Ca2Cd3Se4Te (Cm)

Ca2Cd3Se4Te was derived from Ca5Se4Te (I4/m) by replacing 60% of the Ca by Cd in an ordered pattern.

How was it computed?
The geometry is from r2SCAN (our DFT code, 500 eV cutoff) under symmetry constraints. Single-point runs followed with G0W0@r2SCAN (VASP). Values from PBEsol (our DFT code) follow a separate relaxation.

Computing times, on virtual CPUs of a shared AMD EPYC server
Method | k-points | One run
r2SCAN (our DFT code) | 6×6×6 | 2.8 min on 2 CPUs
PBEsol (our DFT code) | 6×6×6 | 2.7 min on 1 CPU
r2SCAN+D3(BJ) (VASP) | 6×6×6 | not given
MN15-L (VASP) | 6×6×6 | not given
HSE06 (VASP) | 3×3×3 | not given
B1WC (VASP) | 3×3×3 | not given
G0W0@r2SCAN (VASP) | 2×2×2 | not given
evGW@r2SCAN (VASP) | 2×2×2 | not given
One run is the wall time to compute the 10-atom cell from scratch, at fixed geometry with those k-points, plus any analysis of its bands, orbitals and charges, which differs between methods. Semilocal runs correct the energies, forces and stresses of B1WC (VASP) for a coarse k-mesh, and a single run's time leaves them out.

The G0W0@r2SCAN gap is rough, as its basis and k-mesh aren't fully converged. Spin-orbit coupling is left out of the properties listed below, though the crystal holds Te.

Where are the atoms?
Monoclinic, Cm (No. 8), with a = 13.110 Å, b = 5.887 Å, c = 9.260 Å, β = 134.5°
Cd 2a (0.9974, 0, 0.995), 2a (0.8135, 0, 0.416), 2a (0.3949, 0, 0.208)
Ca 2a (0.1887, 0, 0.580), 2a (0.6032, 0, 0.793)
Se 2a (0.0946, 0, 0.796), 2a (0.8951, 0, 0.197), 2a (0.2989, 0, 0.388), 2a (0.7081, 0, 0.603)
Te 2a (0.5056, 0, 0.025)

What is known of its stability?
At 0 K, r2SCAN finds no imaginary vibration at the zone centre.

What does the calculation predict?
Method | Band gap (eV) | Formation energy (eV/atom) | Volume per atom (Å³) | Harmonic-mean electron mass (m_e)
r2SCAN | 1.06 | −1.235 | 25.47 | 0.328
G0W0@r2SCAN | 1.45 | n/a | n/a | n/a
PBEsol | 0.62 | −1.020 | 24.65 | n/a

In r2SCAN the gap is indirect; the valence edge is mainly Se p and Te p. evGW@r2SCAN tends to overestimate gaps. The self-consistent evGW@r2SCAN in the program VASP gives a band gap of 1.58 eV.